Computed properties of ZrTiPbN2 (Cmcm)

This crystal was built from Zr2PbO2 (I4/mmm) by replacing 50% of the Zr by Ti in an ordered pattern, then replacing O by N.

Structure relaxed by PBEsol in a DFT program. Relaxed separately: the hybrid HSE06, the machine-learned potential SevenNet-l3i5 and r2SCAN.

Computing times, on virtual CPUs of a shared AMD EPYC server
Method | k-points | One run
PBEsol | 6×6×6 | 40 s on 1 CPU
r2SCAN | 6×6×6 | 35 s on 1 CPU
HSE06 | 6×6×6 | 46 s on 6 CPUs
SevenNet-l3i5 | n/a | under 1 s on 1 CPU
One run is the wall time to compute the 10-atom cell from scratch, at fixed geometry with those k-points, plus any analysis of its bands, orbitals and charges, which differs between methods.

A machine-learned potential finds that this structure, once disturbed, distorts and gains at least 66 meV per atom. HSE06 tends to make a metal's bands too wide and its moments too large, so a GGA is often nearer to measurement. The density of states is a broadened average over interpolated bands, and can be 20% or more from the value at the Fermi level itself.

Formation energy (eV/atom): PBEsol gives −1.025, HSE06 gives −1.040, SevenNet-l3i5 gives −0.939, r2SCAN gives −1.115
Volume per atom (Å³): PBEsol gives 17.25, HSE06 gives 17.59, SevenNet-l3i5 gives 16.73, r2SCAN gives 17.74
Density of states at E_F (states/eV per atom): PBEsol gives 0.31, HSE06 gives 0.19, r2SCAN gives 0.25
Highest phonon at Γ (cm⁻¹): PBEsol gives 809, HSE06 gives 841, SevenNet-l3i5 gives 671, r2SCAN gives 822

It has no band gap in PBEsol. It has none in HSE06 either.

At 0 K, PBEsol finds a vibration that is very soft or unstable.

data_ZrTiPbN2
_symmetry_space_group_name_H-M 'Cmcm'
_symmetry_Int_Tables_number 63
_cell_length_a 5.13
_cell_length_b 13.136
_cell_length_c 5.12
_cell_angle_alpha 90
_cell_angle_beta 90
_cell_angle_gamma 90
loop_
_atom_site_label
_atom_site_fract_x
_atom_site_fract_y
_atom_site_fract_z
N1 0.2559 0 0
Ti1 0 0.439 0.25
Zr1 0 0.0765 0.25
Pb1 0 0.7495 0.25